Relaxed structures: Ca2Ir3AuGe4

One point defect at a time was put into Ca2Ir3AuGe4: Au-on-Ge antisite (site 2 of 3); Ca interstitial; Xe interstitial. The perfect cell has 30 atoms. Its lattice was held, and the atoms relaxed.

A neutral Au-on-Ge antisite (site 2 of 3) in Ca2Ir3AuGe4 (P-4m2), 30-atom cell, relaxed in r2SCAN:
{"group": "C222", "cell": {"a": 5.996, "b": 17.987, "c": 10.294}, "sites": [["Au", "2b", 0, 0.5, 0], ["Au", "2d", 0, 0, 0.5], ["Au", "4g", 0, 0.166, 0], ["Ca", "4k", 0.25, 0.25, 0.7457], ["Ca", "8l", 0.2469, 0.083, 0.2573], ["Ge", "2c", 0, 0.5, 0.5], ["Ge", "4h", 0, 0.1647, 0.5], ["Ge", "4h", 0, 0.3294, 0.5], ["Ge", "4k", 0.25, 0.25, 0.1379], ["Ge", "8l", 0.2479, 0.4164, 0.8619], ["Ir", "2a", 0, 0, 0], ["Ir", "4g", 0, 0.3333, 0], ["Ir", "4k", 0.25, 0.25, 0.3727], ["Ir", "8l", 0.2318, 0.4113, 0.6304]]}

A neutral Au-on-Ge antisite (site 2 of 3) in Ca2Ir3AuGe4 (P-4m2), 30-atom cell, relaxed in PBEsol:
{"group": "C222", "cell": {"a": 5.951, "b": 17.852, "c": 10.306}, "sites": [["Au", "2b", 0, 0.5, 0], ["Au", "2d", 0, 0, 0.5], ["Au", "4g", 0, 0.1665, 0], ["Ca", "4k", 0.25, 0.25, 0.745], ["Ca", "8l", 0.2465, 0.0828, 0.257], ["Ge", "2c", 0, 0.5, 0.5], ["Ge", "4h", 0, 0.164, 0.5], ["Ge", "4h", 0, 0.3301, 0.5], ["Ge", "4k", 0.25, 0.25, 0.1392], ["Ge", "8l", 0.2481, 0.4162, 0.8622], ["Ir", "2a", 0, 0, 0], ["Ir", "4g", 0, 0.3329, 0], ["Ir", "4k", 0.25, 0.25, 0.3731], ["Ir", "8l", 0.2323, 0.4118, 0.6317]]}

A neutral Xe interstitial in Ca2Ir3AuGe4 (P-4m2), 30-atom cell, relaxed in r2SCAN:
31
Lattice="4.2395 4.2395 0 -8.4789 4.2395 0 0 0 10.2937" pbc="T T T"
Ir -4.355 4.005 0.014
Au -5.942 6.35 0.054
Au -2.244 2.224 0.153
Ir -0.32 4.976 0.252
Ir -0.122 0.35 0.473
Ge -2.382 4.481 1.35
Ge 1.885 4.245 1.459
Ge -6.385 4.328 1.532
Ca -4.301 6.444 2.575
Ca -0.153 6.42 2.709
Ca -0.053 2.153 2.754
Ir -2.332 4.284 3.692
Ir 2.096 4.328 3.822
Ir -6.289 4.189 3.891
Ge -0.172 4.253 4.867
Ge -4.225 8.216 4.918
Ge -2.336 2.206 4.984
Ge -6.266 6.376 4.965
Ge -2.192 6.265 5.103
Ge -4.234 4.15 5.19
Ir -0.066 2.002 5.763
Ir -4.285 6.248 6.394
Ir -0.069 6.19 6.355
Ca -6.282 4.049 7.405
Ca 1.284 3.7 7.511
Ca -2.111 4.11 7.58
Xe -0.516 0.747 8.025
Ge -4.294 2.197 8.672
Ge -4.232 5.829 8.68
Ge 0.198 2.756 10.065
Au -2.478 6.751 10.107

A neutral Xe interstitial in Ca2Ir3AuGe4 (P-4m2), 30-atom cell, relaxed in PBEsol:
31
Lattice="4.2078 4.2078 0 -8.4157 4.2078 0 0 0 10.3062" pbc="T T T"
Ir -4.321 3.974 0.023
Au -2.223 2.206 0.124
Au -5.895 6.301 0.068
Ir -0.317 4.934 0.248
Ir -0.124 0.317 0.449
Ge 1.849 4.209 1.442
Ge -2.361 4.438 1.371
Ge -6.337 4.287 1.529
Ca -4.271 6.408 2.591
Ca -0.065 2.129 2.743
Ca -0.143 6.364 2.714
Ir -2.332 4.251 3.71
Ir 2.077 4.274 3.801
Ir -6.224 4.154 3.883
Ge -0.169 4.225 4.861
Ge -4.189 8.204 4.922
Ge -2.313 2.166 4.988
Ge -6.233 6.322 4.979
Ge -2.184 6.229 5.117
Ge -4.209 4.141 5.227
Ir -0.073 2.021 5.835
Ir -0.072 6.148 6.364
Ir -4.263 6.248 6.416
Ca -6.218 4.029 7.411
Ca 1.281 3.716 7.521
Ca -2.092 4.073 7.578
Xe -0.471 0.694 8.045
Ge -4.266 2.185 8.68
Ge -4.202 5.781 8.692
Ge 0.189 2.717 10.026
Au -2.456 6.673 10.127
